Relaxed structures: Au3InSb2

Films of Au3InSb2 with (110) faces were cut to different thicknesses. Each has the bulk's composition, and bare surfaces. Indices refer to the conventional cell of the ordered crystal (I4/mmm). The in-plane lattice was held at the bulk's, and all atoms relaxed.

The (110) surface of Au3InSb2 (I4/mmm), 5.6 Å film, relaxed in r2SCAN:
12
Lattice="5.6321 0 0 -2.816 8.7516 0 0 0 15.7976" pbc="T T F"
Au 2.816 0 6.399
In 0 0 6.5
Sb 2.816 2.736 6.456
Sb 0 6.016 6.456
Au 0 2.954 6.63
Au 2.816 5.797 6.63
Au 2.816 2.954 9.167
Au 0 5.797 9.167
In 2.816 0 9.298
Sb 0 2.736 9.342
Sb 2.816 6.016 9.342
Au 0 0 9.398

The (110) surface of Au3InSb2 (I4/mmm), 5.6 Å film, relaxed in PBEsol:
12
Lattice="5.5952 0 0 -2.7976 8.6319 0 0 0 15.7976" pbc="T T F"
Au 2.798 0 6.392
In 0 0 6.538
Sb 2.798 2.746 6.466
Sb 0 5.886 6.466
Au 0 2.92 6.622
Au 2.798 5.712 6.622
Au 2.798 2.92 9.175
Au 0 5.712 9.175
In 2.798 0 9.26
Sb 0 2.746 9.332
Sb 2.798 5.886 9.332
Au 0 0 9.406

The (110) surface of Au3InSb2 (I4/mmm), 11.2 Å film, relaxed in r2SCAN:
24
Lattice="5.6321 0 0 -2.816 8.7516 0 0 0 21.3929" pbc="T T F"
Au 0 2.912 6.224
Au 2.816 5.84 6.224
Au 2.816 0 6.372
Sb 2.816 2.886 6.434
Sb 0 5.866 6.434
In 0 0 6.563
Au 2.816 2.949 9.139
Au 0 5.803 9.139
In 2.816 0 9.151
Au 0 0 9.423
Sb 0 2.772 9.504
Sb 2.816 5.979 9.504
Sb 2.816 2.772 11.888
Sb 0 5.979 11.888
Au 2.816 0 11.97
In 0 0 12.242
Au 0 2.949 12.254
Au 2.816 5.803 12.254
In 2.816 0 14.83
Au 0 0 15.021
Sb 0 2.886 14.959
Sb 2.816 5.866 14.959
Au 2.816 2.912 15.169
Au 0 5.84 15.169

The (110) surface of Au3InSb2 (I4/mmm), 11.2 Å film, relaxed in PBEsol:
24
Lattice="5.5952 0 0 -2.7976 8.6319 0 0 0 21.3929" pbc="T T F"
Au 2.798 0 6.391
Au 0 2.903 6.387
Au 2.798 5.728 6.387
Sb 2.798 2.819 6.487
Sb 0 5.813 6.487
In 0 0 6.631
In 2.798 0 9.163
Au 2.798 2.913 9.182
Au 0 5.719 9.182
Sb 0 2.775 9.443
Sb 2.798 5.857 9.443
Au 0 0 9.452
Au 2.798 0 11.941
Sb 2.798 2.775 11.95
Sb 0 5.857 11.95
In 0 0 12.23
Au 0 2.913 12.211
Au 2.798 5.719 12.211
In 2.798 0 14.762
Sb 0 2.819 14.906
Sb 2.798 5.813 14.906
Au 0 0 15.002
Au 2.798 2.903 15.006
Au 0 5.728 15.006
